Computed properties of CoWN2 (P63mc)

This crystal was derived from ZnMoN2 (P63mc) by replacing Zn by Co, then replacing Mo by W.

r2SCAN: meta-GGA DFT (our DFT code), gave the structure
HSE06: hybrid DFT (our DFT code), relaxed for itself
PBEsol: plane-wave DFT (our DFT code), relaxed for itself

Computing times, on virtual CPUs of a shared AMD EPYC server
Method | k-points | One run
r2SCAN (our DFT code) | 15×15×3 | 1.7 min on 1 CPU
PBEsol (our DFT code) | 15×15×3 | 65 s on 1 CPU
MS-PBEl (VASP) | 15×15×3 | not given
r2SCAN (our DFT code, second run) | 15×15×3 | 71 s on 1 CPU
HSE06 (our DFT code) | 12×12×3 | 69 s on 8 CPUs
One run is the wall time to compute the 8-atom cell from scratch, at fixed geometry with those k-points, plus any analysis of its bands, orbitals and charges, which differs between methods.

r2SCAN tends to overstate a metal's moments. HSE06 tends to make a metal's bands too wide and its moments too large, so a GGA is often nearer to measurement. Bulk CoWN2 was computed with parallel spins. At its relaxed geometry under PBEsol, the lower of two antiparallel starts ends about 30 meV per magnetic atom lower, so the moment, gap and stability given are not the ground state's.

The crystal is hexagonal (P63mc). Its primitive cell in POSCAR format:
CoWN2
1.0
1.4467 0 2.5058
-2.8935 0 0
0 -11.4571 0
N Co W
4 2 2
Direct
0.3333 0.6667 0.6149
0.6667 0.3333 0.1149
0.3333 0.6667 0.8352
0.6667 0.3333 0.3352
0.3333 0.6667 0.9985
0.6667 0.3333 0.4985
0.3333 0.6667 0.2288
0.6667 0.3333 0.7288

Property | r2SCAN | HSE06 | PBEsol
Formation energy (eV/atom) | −0.283 | −0.372 | −0.227
Spin moment per atom (μB) | 0.67 | 0.70 | 0.57
Volume per atom (Å³) | 10.38 | 10.41 | 10.02
Bulk modulus (GPa) | n/a | n/a | 260

It has no band gap in r2SCAN. It has none in HSE06 either. LDA in the program VASP disagrees on the spin moment per atom, giving 0.21 μB. PBEsol+DMFT in the program w2dynamics has no result, as its Monte Carlo chains stayed in different states.

At 0 K, r2SCAN finds no imaginary vibration at the zone centre.